Relaxed structures: Hf2IrSi2

In Hf2IrSi2, one Si atom in 12 was replaced by Al, Zn or Bi. All runs used one cell of 30 atoms, in which the atoms and the lattice relaxed.

Hf2IrSi2 (C2/m), relaxed in r2SCAN:
{"group": "C2/m", "cell": {"a": 8.808, "b": 8.806, "c": 4.164, "beta": 90.01}, "sites": [["Hf", "4g", 0, 0.1687, 0], ["Hf", "4i", 0.1687, 0.5, 0], ["Ir", "4f", 0.25, 0.25, 0.5], ["Si", "4h", 0, 0.3649, 0.5], ["Si", "4i", 0.135, 0, 0.5]]}

Hf2IrSi2 (C2/m), relaxed in PBEsol:
{"group": "C2/m", "cell": {"a": 8.782, "b": 8.781, "c": 4.135, "beta": 90.01}, "sites": [["Hf", "4g", 0, 0.1686, 0], ["Hf", "4i", 0.1687, 0.5, 0.9999], ["Ir", "4f", 0.25, 0.25, 0.5], ["Si", "4h", 0, 0.3646, 0.5], ["Si", "4i", 0.1353, 0, 0.5]]}

Hf2IrSi2 (C2/m), relaxed in HSE06:
{"group": "C2/m", "cell": {"a": 8.79, "b": 8.787, "c": 4.18, "beta": 90.01}, "sites": [["Hf", "4g", 0, 0.1686, 0], ["Hf", "4i", 0.1687, 0.5, 0], ["Ir", "4f", 0.25, 0.25, 0.5], ["Si", "4h", 0, 0.3646, 0.5], ["Si", "4i", 0.1353, 0, 0.4999]]}

Hf2IrSi2 (started in C2/m), relaxed in HSEsol:
{"group": "Cmmm", "cell": {"a": 8.741, "b": 8.743, "c": 4.145}, "sites": [["Hf", "4g", 0.1685, 0, 0], ["Hf", "4i", 0, 0.3314, 0], ["Ir", "4f", 0.25, 0.25, 0.5], ["Si", "4h", 0.1355, 0.5, 0.5], ["Si", "4j", 0, 0.1354, 0.5]]}

Al substituting for Si in Hf2IrSi2 (C2/m), 1 in 12, relaxed in r2SCAN:
30
Lattice="6.243 -0.0089 4.1708 -0.0089 6.243 4.1708 -6.2337 -6.2337 4.1702" pbc="T T T"
Ir 0.003 0.006 2.092
Hf -4.171 -5.172 4.182
Hf 1.058 -2.068 4.183
Hf -2.048 -1.044 4.161
Hf 2.059 1.053 4.17
Hf -1.052 2.074 4.168
Hf 1.042 4.168 4.192
Ir 3.129 -3.116 6.249
Ir 0.01 0.003 6.249
Si -2.285 -5.41 6.258
Si 0.853 -3.983 6.255
Si -5.385 -3.939 6.254
Ir -3.099 -3.17 6.256
Si -0.857 -2.273 6.255
Al -3.984 -0.858 6.252
Si 2.288 -0.838 6.253
Si 3.971 0.845 6.252
Si -2.269 0.857 6.257
Si 0.842 2.279 6.259
Ir 3.123 3.121 6.262
Si -0.847 3.968 6.259
Si 2.265 5.391 6.263
Hf -1.054 -4.18 8.332
Hf 1.053 -2.073 8.307
Hf 2.073 1.069 8.331
Hf 4.17 5.176 8.34
Hf -2.055 -1.054 8.353
Hf -1.061 2.065 8.353
Si -0.822 -2.268 10.425
Ir -0.053 0.018 10.427

Al substituting for Si in Hf2IrSi2 (C2/m), 1 in 12, relaxed in PBEsol:
30
Lattice="6.2258 -0.009 4.1401 -0.009 6.2258 4.1401 -6.2165 -6.2165 4.1396" pbc="T T T"
Ir 0.003 0.006 2.076
Hf -2.042 -1.04 4.129
Hf 2.054 1.049 4.139
Hf -1.049 2.068 4.138
Hf -4.157 -5.157 4.152
Hf 1.054 -2.063 4.151
Hf 1.038 4.156 4.161
Si -2.276 -5.394 6.212
Si 0.852 -3.973 6.208
Si -5.37 -3.931 6.209
Ir -3.092 -3.159 6.211
Ir 3.119 -3.108 6.203
Si -0.856 -2.266 6.208
Al -3.973 -0.855 6.206
Si 2.28 -0.838 6.207
Ir 0.009 0.002 6.203
Si 3.961 0.844 6.206
Si -2.261 0.856 6.211
Si 0.841 2.271 6.212
Ir 3.114 3.112 6.216
Si -0.846 3.958 6.212
Si 2.257 5.374 6.216
Hf 1.049 -2.069 8.247
Hf -1.05 -4.167 8.271
Hf -2.049 -1.049 8.292
Hf 2.068 1.066 8.269
Hf -1.057 2.06 8.29
Hf 4.158 5.162 8.279
Si -0.823 -2.262 10.349
Ir -0.051 0.017 10.351

Al substituting for Si in Hf2IrSi2 (C2/m), 1 in 12, relaxed in HSE06:
30
Lattice="6.2313 -0.0091 4.1848 -0.0091 6.2313 4.1848 -6.2222 -6.2222 4.1849" pbc="T T T"
Ir 0.003 0.005 2.099
Hf -4.162 -5.163 4.197
Hf 1.055 -2.065 4.197
Hf -2.045 -1.042 4.175
Hf 2.057 1.051 4.183
Hf -1.049 2.071 4.182
Hf 1.04 4.161 4.205
Si -2.278 -5.398 6.279
Si 0.853 -3.977 6.276
Si -5.374 -3.935 6.276
Ir -3.095 -3.166 6.278
Ir 3.124 -3.11 6.271
Si -0.857 -2.268 6.276
Al -3.979 -0.859 6.273
Si 2.281 -0.839 6.273
Ir 0.01 0.004 6.271
Si 3.965 0.845 6.274
Si -2.264 0.857 6.278
Si 0.842 2.273 6.28
Ir 3.116 3.114 6.283
Si -0.847 3.962 6.28
Si 2.259 5.379 6.284
Hf 1.051 -2.069 8.336
Hf -1.051 -4.172 8.36
Hf -2.052 -1.051 8.381
Hf 2.069 1.066 8.36
Hf -1.059 2.061 8.381
Hf 4.162 5.168 8.368
Si -0.824 -2.263 10.461
Ir -0.054 0.016 10.463

Al substituting for Si in Hf2IrSi2 (C2/m), 1 in 12, relaxed in HSEsol:
30
Lattice="6.1974 -0.0093 4.1522 -0.0093 6.1974 4.1522 -6.1881 -6.1881 4.1523" pbc="T T T"
Ir 0.003 0.005 2.082
Hf -2.034 -1.035 4.142
Hf -1.043 2.06 4.15
Hf -4.138 -5.135 4.164
Hf 1.048 -2.055 4.164
Hf 2.046 1.044 4.151
Hf 1.034 4.137 4.171
Si -2.264 -5.368 6.23
Si 0.848 -3.956 6.227
Si -5.344 -3.914 6.228
Ir -3.078 -3.147 6.229
Ir 3.107 -3.093 6.222
Si -0.853 -2.255 6.227
Al -3.957 -0.854 6.225
Si 2.268 -0.835 6.225
Ir 0.01 0.003 6.222
Si 3.944 0.841 6.225
Si -2.251 0.852 6.229
Si 0.838 2.26 6.23
Ir 3.099 3.097 6.235
Si -0.843 3.941 6.23
Si 2.246 5.349 6.235
Hf -1.044 -4.148 8.296
Hf 1.044 -2.059 8.272
Hf -2.041 -1.044 8.316
Hf 2.059 1.06 8.295
Hf -1.052 2.051 8.315
Hf 4.138 5.14 8.303
Si -0.82 -2.25 10.38
Ir -0.053 0.016 10.381

Zn substituting for Si in Hf2IrSi2 (C2/m), 1 in 12, relaxed in r2SCAN:
30
Lattice="6.2459 -0.024 4.1528 -0.024 6.2459 4.1528 -6.2224 -6.2224 4.1536" pbc="T T T"
Ir -0.001 0.011 2.081
Hf -1.065 2.07 4.15
Hf 1.05 4.185 4.11
Hf -4.172 -5.163 4.153
Hf 1.064 -2.071 4.165
Hf -2.048 -1.059 4.156
Hf 2.051 1.044 4.152
Si -2.281 -5.416 6.232
Si 0.858 -3.976 6.236
Si -5.371 -3.929 6.228
Ir -3.077 -3.188 6.227
Ir 3.138 -3.128 6.222
Si -0.841 -2.277 6.236
Si 2.28 -0.855 6.24
Zn -3.94 -0.805 6.229
Ir 0.007 0.003 6.222
Si 3.963 0.828 6.23
Si -2.277 0.858 6.231
Si 0.838 2.284 6.226
Ir 3.122 3.11 6.234
Si -0.851 3.973 6.226
Si 2.241 5.376 6.219
Hf -1.05 -4.185 8.299
Hf 1.079 -2.056 8.339
Hf -2.052 -1.061 8.306
Hf 2.052 1.063 8.309
Hf -1.072 2.063 8.317
Hf 4.155 5.162 8.305
Si -0.818 -2.26 10.38
Ir -0.077 0.034 10.38

Zn substituting for Si in Hf2IrSi2 (C2/m), 1 in 12, relaxed in PBEsol:
30
Lattice="6.2291 -0.0236 4.1219 -0.0236 6.2291 4.1219 -6.2058 -6.2058 4.1224" pbc="T T T"
Ir -0.001 0.011 2.067
Hf -4.161 -5.15 4.122
Hf 1.061 -2.066 4.132
Hf -2.044 -1.057 4.125
Hf 2.047 1.041 4.121
Hf -1.062 2.064 4.12
Hf 1.048 4.174 4.079
Si -2.273 -5.399 6.185
Si 0.858 -3.964 6.19
Si -5.357 -3.921 6.182
Ir -3.07 -3.173 6.18
Si -0.838 -2.269 6.19
Si 2.272 -0.855 6.195
Zn -3.929 -0.803 6.183
Ir 0.006 0.003 6.175
Si 3.954 0.827 6.184
Si -2.272 0.855 6.184
Si 0.837 2.277 6.179
Ir 3.113 3.102 6.189
Si -0.849 3.964 6.179
Si 2.234 5.361 6.172
Hf -1.046 -4.172 8.238
Hf -2.047 -1.058 8.244
Hf 2.046 1.059 8.247
Hf 4.143 5.149 8.243
Hf 1.076 -2.051 8.279
Hf -1.069 2.058 8.253
Si -0.819 -2.255 10.304
Ir -0.071 0.033 10.301
Ir 3.105 3.109 10.296

Zn substituting for Si in Hf2IrSi2 (C2/m), 1 in 12, relaxed in HSE06:
30
Lattice="6.2381 -0.0242 4.1666 -0.0242 6.2381 4.1666 -6.2144 -6.2144 4.1674" pbc="T T T"
Ir -0.001 0.01 2.088
Hf 1.046 4.178 4.132
Hf -4.164 -5.155 4.168
Hf 1.061 -2.07 4.179
Hf -2.045 -1.054 4.169
Hf 2.05 1.041 4.165
Hf -1.062 2.069 4.161
Si -5.36 -3.926 6.249
Ir -3.072 -3.191 6.248
Ir 3.135 -3.123 6.243
Ir 0.008 0.004 6.243
Si 3.962 0.831 6.249
Si 0.84 2.278 6.248
Si -0.853 3.971 6.248
Si 2.237 5.368 6.241
Si -2.276 -5.407 6.254
Si 0.86 -3.976 6.256
Si -0.845 -2.271 6.256
Si 2.276 -0.856 6.259
Zn -3.944 -0.813 6.251
Si -2.269 0.862 6.252
Ir 3.117 3.106 6.254
Hf -1.047 -4.178 8.326
Hf -2.048 -1.057 8.335
Hf 2.053 1.062 8.335
Hf -1.071 2.061 8.348
Hf 4.148 5.157 8.332
Hf 1.076 -2.055 8.358
Si -0.819 -2.253 10.415
Ir -0.085 0.035 10.415

Zn substituting for Si in Hf2IrSi2 (C2/m), 1 in 12, relaxed in HSEsol:
30
Lattice="6.2031 -0.0239 4.1343 -0.0239 6.2031 4.1343 -6.1796 -6.1796 4.1349" pbc="T T T"
Ir -0.001 0.01 2.071
Hf -4.141 -5.127 4.135
Hf 1.054 -2.059 4.145
Hf -2.035 -1.049 4.137
Hf 2.039 1.034 4.133
Hf -1.056 2.057 4.13
Hf 1.042 4.155 4.097
Si -2.262 -5.375 6.205
Si 0.855 -3.952 6.208
Si -5.33 -3.905 6.2
Ir -3.056 -3.168 6.199
Ir 3.117 -3.106 6.194
Si -0.839 -2.258 6.208
Si 2.261 -0.852 6.211
Zn -3.92 -0.806 6.203
Ir 0.007 0.003 6.194
Si 3.939 0.826 6.201
Si -2.258 0.855 6.203
Si 0.835 2.265 6.198
Ir 3.1 3.089 6.206
Si -0.849 3.949 6.198
Si 2.224 5.338 6.192
Hf -1.04 -4.154 8.262
Hf 1.071 -2.042 8.298
Hf -2.037 -1.051 8.269
Hf 2.04 1.054 8.272
Hf -1.064 2.05 8.282
Hf 4.124 5.129 8.268
Si -0.816 -2.241 10.335
Ir -0.079 0.034 10.334

Bi substituting for Si in Hf2IrSi2 (C2/m), 1 in 12, relaxed in r2SCAN:
30
Lattice="6.2904 -0.019 4.2053 -0.019 6.2904 4.2053 -6.2715 -6.2715 4.2054" pbc="T T T"
Ir 0 -0.006 2.108
Si 0.831 2.295 2.11
Hf -1.998 -1.001 4.123
Hf -1.056 2.098 4.146
Hf 1.053 -2.102 4.218
Hf 2.053 1.03 4.215
Hf -4.166 -5.161 4.273
Hf 0.996 4.15 4.309
Si -2.33 -5.485 6.343
Si 0.864 -4.014 6.299
Ir -3.077 -3.303 6.324
Ir 3.145 -3.134 6.299
Si -0.859 -2.29 6.299
Bi -3.997 -0.843 6.298
Si 2.307 -0.848 6.296
Ir 0.02 -0.01 6.299
Si 3.997 0.842 6.263
Si -2.155 0.999 6.313
Si 0.82 2.291 6.309
Ir 3.13 3.135 6.313
Si -0.864 3.975 6.309
Si 5.431 3.967 6.316
Si 2.257 5.412 6.325
Hf 1.022 -2.132 8.293
Hf 2.134 1.137 8.328
Hf -1.052 -4.206 8.413
Hf 4.166 5.188 8.42
Hf -2.025 -1.031 8.478
Hf -1.052 2.103 8.465
Ir -0.168 0.059 10.529

Bi substituting for Si in Hf2IrSi2 (C2/m), 1 in 12, relaxed in PBEsol:
30
Lattice="6.272 -0.0192 4.1746 -0.0192 6.272 4.1746 -6.2524 -6.2524 4.1738" pbc="T T T"
Ir -0.001 -0.007 2.091
Si 0.831 2.286 2.094
Hf -1.99 -0.996 4.097
Hf -1.053 2.093 4.117
Hf -4.153 -5.146 4.238
Hf 1.049 -2.096 4.189
Hf 2.047 1.025 4.183
Hf 0.992 4.137 4.27
Bi -3.983 -0.838 6.25
Si 3.988 0.843 6.218
Si -2.324 -5.47 6.295
Si 0.865 -4.005 6.253
Ir -3.07 -3.29 6.277
Ir 3.136 -3.123 6.254
Si -0.859 -2.28 6.253
Si 2.299 -0.846 6.253
Ir 0.023 -0.01 6.254
Si -2.146 1 6.269
Si 0.82 2.282 6.263
Ir 3.12 3.126 6.265
Si -0.864 3.965 6.263
Si 5.412 3.958 6.268
Si 2.246 5.392 6.275
Hf 1.019 -2.127 8.237
Hf -1.049 -4.194 8.346
Hf 2.131 1.136 8.271
Hf -2.019 -1.027 8.412
Hf -1.048 2.098 8.407
Hf 4.152 5.173 8.358
Ir -0.164 0.056 10.452

Bi substituting for Si in Hf2IrSi2 (C2/m), 1 in 12, relaxed in HSE06:
30
Lattice="6.2743 -0.0193 4.2216 -0.0193 6.2743 4.2216 -6.2559 -6.2559 4.2229" pbc="T T T"
Ir -0.001 -0.005 2.12
Si 0.831 2.287 2.12
Hf -2.004 -1.006 4.14
Hf 1.049 -2.098 4.232
Hf 2.05 1.029 4.231
Hf -1.054 2.093 4.162
Hf -4.158 -5.152 4.29
Hf 0.996 4.143 4.325
Si 0.863 -4.004 6.324
Ir 3.14 -3.129 6.32
Si -0.857 -2.283 6.324
Si 2.296 -0.851 6.317
Bi -3.987 -0.84 6.326
Ir 0.018 -0.007 6.32
Si 3.988 0.841 6.29
Si -2.153 0.994 6.333
Si 0.821 2.284 6.332
Ir 3.122 3.127 6.341
Si -0.863 3.968 6.332
Si 5.414 3.959 6.341
Si -2.318 -5.464 6.368
Ir -3.074 -3.289 6.354
Si 2.252 5.399 6.352
Hf 1.022 -2.124 8.33
Hf -1.046 -4.193 8.448
Hf 2.121 1.123 8.361
Hf -2.025 -1.03 8.511
Hf -1.05 2.096 8.496
Hf 4.157 5.178 8.452
Ir -0.162 0.054 10.575

Bi substituting for Si in Hf2IrSi2 (C2/m), 1 in 12, relaxed in HSEsol:
30
Lattice="6.2399 -0.0196 4.1864 -0.0196 6.2399 4.1864 -6.2212 -6.2212 4.1876" pbc="T T T"
Ir -0.001 -0.006 2.1
Si 0.827 2.273 2.102
Hf -1.993 -0.999 4.107
Hf -1.047 2.083 4.128
Hf 1.042 -2.087 4.196
Hf 2.04 1.022 4.196
Hf -4.134 -5.125 4.252
Hf 0.99 4.119 4.285
Si 3.967 0.837 6.238
Si -2.304 -5.433 6.314
Si 0.86 -3.983 6.271
Ir -3.058 -3.268 6.302
Ir 3.122 -3.112 6.268
Si -0.853 -2.27 6.271
Bi -3.964 -0.834 6.272
Si 2.282 -0.848 6.267
Ir 0.017 -0.008 6.268
Si -2.141 0.989 6.281
Si 0.817 2.27 6.279
Ir 3.105 3.109 6.287
Si -0.859 3.947 6.279
Si 5.384 3.938 6.288
Si 2.238 5.368 6.297
Hf 1.016 -2.114 8.264
Hf 2.111 1.117 8.293
Hf -1.04 -4.169 8.378
Hf -2.015 -1.023 8.438
Hf -1.044 2.086 8.425
Hf 4.132 5.15 8.382
Ir -0.158 0.052 10.489
